Relaxed structures: Zr2SOH2Br2

Shear strain was applied to Zr2SOH2Br2 between [100] and [010]. The strain is the decrease of the right angle between them, in hundredths of a radian. Indices refer to the conventional cell of the ordered crystal (Pm). Only the atoms relaxed in the strained cells.

Zr2SOH2Br2 (Pm), relaxed in LDA (Quantum ESPRESSO):
{"group": "Pm", "cell": {"a": 5.908, "b": 3.418, "c": 6.705, "beta": 105.68}, "sites": [["Br", "1a", 0.2427, 0, 0.7208], ["Br", "1b", 0.747, 0.5, 0.7043], ["H", "1a", 0.6531, 0, 0.976], ["H", "1b", 0.1691, 0.5, 0.9928], ["O", "1b", 0.8802, 0.5, 0.1596], ["S", "1a", 0.4163, 0, 0.2628], ["Zr", "1a", 0.9954, 0, 0.0212], ["Zr", "1b", 0.5141, 0.5, 0.0158]]}

Zr2SOH2Br2 (Pm), relaxed in r2SCAN+rVV10 (VASP):
{"group": "Pm", "cell": {"a": 5.992, "b": 3.468, "c": 6.881, "beta": 105.49}, "sites": [["Br", "1a", 0.2437, 0, 0.7221], ["Br", "1b", 0.7471, 0.5, 0.7067], ["H", "1a", 0.6544, 0, 0.9804], ["H", "1b", 0.1691, 0.5, 0.9926], ["O", "1b", 0.8793, 0.5, 0.1559], ["S", "1a", 0.4144, 0, 0.2575], ["Zr", "1a", 0.9956, 0, 0.0218], ["Zr", "1b", 0.5142, 0.5, 0.0163]]}

Zr2SOH2Br2 (Pm), +1.2% shear strain between [100] and [010], relaxed in r2SCAN+D3(BJ) (VASP):
8
Lattice="5.9834 0.0359 -0.0039 0.0208 3.4634 0 -1.8354 -0.011 6.61" pbc="T T T"
Zr 3.057 1.754 0.106
Zr 5.938 3.498 0.14
O 4.987 1.762 1.031
S 2.008 0.017 1.704
Br 3.183 1.747 4.665
Br 0.152 3.461 4.768
H 2.116 0.013 6.478
H -0.799 1.725 6.561

Zr2SOH2Br2 (Pm), +1.2% shear strain between [100] and [010], relaxed in rev-vdW-DF2 (VASP):
8
Lattice="5.9931 0.036 0.0006 0.0208 3.4674 0 -1.8334 -0.011 6.5826" pbc="T T T"
Zr 3.061 1.756 0.106
Zr 5.948 3.502 0.146
O 4.993 1.764 1.05
S 2.011 0.017 1.714
Br 3.198 1.75 4.64
Br 0.155 3.466 4.738
H 2.145 3.479 6.441
H -0.796 1.726 6.532

Zr2SOH2Br2 (Pm), +1.2% shear strain between [100] and [010], relaxed in HSE06+D3 (VASP):
8
Lattice="5.9598 0.0358 0.0144 0.0207 3.4481 0.0001 -1.8078 -0.0109 6.7074" pbc="T T T"
Zr 3.045 1.746 0.116
Zr 5.913 3.482 0.158
O 4.964 1.754 1.035
S 1.993 0.017 1.704
Br 3.194 1.74 4.786
Br 0.177 3.446 4.885
H 2.128 0.012 6.575
H -0.776 1.717 6.655

Zr2SOH2Br2 (Pm), +2.4% shear strain between [100] and [010], relaxed in r2SCAN+D3(BJ) (VASP):
8
Lattice="5.9834 0.0718 -0.0039 0.0415 3.4634 0 -1.8354 -0.022 6.61" pbc="T T T"
Zr 3.067 1.776 0.106
Zr 5.959 3.532 0.14
O 4.997 1.792 1.032
S 2.008 0.035 1.704
Br 3.193 1.763 4.665
Br 0.172 3.459 4.768
H 2.116 0.025 6.478
H -0.788 1.719 6.561

Zr2SOH2Br2 (Pm), +2.4% shear strain between [100] and [010], relaxed in rev-vdW-DF2 (VASP):
8
Lattice="5.9931 0.0719 0.0006 0.0416 3.4674 0 -1.8334 -0.022 6.5826" pbc="T T T"
Zr 3.071 1.778 0.106
Zr 5.969 3.537 0.146
O 5.003 1.794 1.05
S 2.011 0.035 1.714
Br 3.208 1.767 4.64
Br 0.176 3.464 4.737
H 2.166 3.492 6.441
H -0.785 1.718 6.532

Zr2SOH2Br2 (Pm), +2.4% shear strain between [100] and [010], relaxed in HSE06+D3 (VASP):
8
Lattice="5.9598 0.0715 0.0144 0.0414 3.4481 0.0001 -1.8078 -0.0219 6.7074" pbc="T T T"
Zr 3.055 1.768 0.116
Zr 5.934 3.516 0.157
O 4.974 1.784 1.035
S 1.993 0.035 1.704
Br 3.204 1.755 4.786
Br 0.197 3.445 4.884
H 2.169 3.473 6.575
H -0.765 1.71 6.655

Zr2SOH2Br2 (Pm), +3.6% shear strain between [100] and [010], relaxed in r2SCAN+D3(BJ) (VASP):
8
Lattice="5.9834 0.1078 -0.0039 0.0623 3.4634 0 -1.8354 -0.033 6.61" pbc="T T T"
Zr 3.078 1.798 0.106
Zr 5.979 3.566 0.14
O 5.008 1.822 1.032
S 2.007 0.052 1.704
Br 3.202 1.779 4.665
Br 0.192 3.457 4.767
H 2.117 0.038 6.478
H -0.776 1.713 6.561

Zr2SOH2Br2 (Pm), +3.6% shear strain between [100] and [010], relaxed in rev-vdW-DF2 (VASP):
8
Lattice="5.9931 0.1079 0.0006 0.0624 3.4674 0 -1.8334 -0.033 6.5826" pbc="T T T"
Zr 3.082 1.801 0.107
Zr 5.989 3.572 0.146
O 5.013 1.825 1.051
S 2.01 0.052 1.715
Br 3.217 1.783 4.64
Br 0.196 3.462 4.737
H 2.187 3.504 6.441
H -0.773 1.711 6.532

Zr2SOH2Br2 (Pm), +3.6% shear strain between [100] and [010], relaxed in LDA (Quantum ESPRESSO):
8
Lattice="5.9088 0.1063 -0.0025 0.0615 3.4179 0 -1.811 -0.0325 6.4567" pbc="T T T"
Zr 3.04 1.774 0.101
Zr 5.904 3.52 0.134
O 4.943 1.8 1.029
S 1.984 0.053 1.696
Br 3.168 1.76 4.546
Br 0.189 3.416 4.652
H 2.154 3.451 6.3
H -0.767 1.682 6.41

Zr2SOH2Br2 (Pm), +3.6% shear strain between [100] and [010], relaxed in r2SCAN+rVV10 (VASP):
8
Lattice="5.9919 0.1079 -0.0022 0.0624 3.4695 0 -1.8362 -0.033 6.6313" pbc="T T T"
Zr 3.082 1.802 0.108
Zr 5.987 3.572 0.142
O 5.014 1.825 1.032
S 2.01 0.052 1.707
Br 3.209 1.782 4.684
Br 0.195 3.463 4.787
H 2.121 0.038 6.5
H -0.776 1.716 6.582

Zr2SOH2Br2 (Pm), +3.6% shear strain between [100] and [010], relaxed in HSE06+D3 (VASP):
8
Lattice="5.9598 0.1073 0.0144 0.0621 3.4481 0.0001 -1.8078 -0.0328 6.7074" pbc="T T T"
Zr 3.065 1.791 0.117
Zr 5.954 3.55 0.157
O 4.985 1.814 1.036
S 1.993 0.052 1.704
Br 3.214 1.771 4.786
Br 0.217 3.443 4.884
H 2.19 3.485 6.575
H -0.753 1.704 6.655
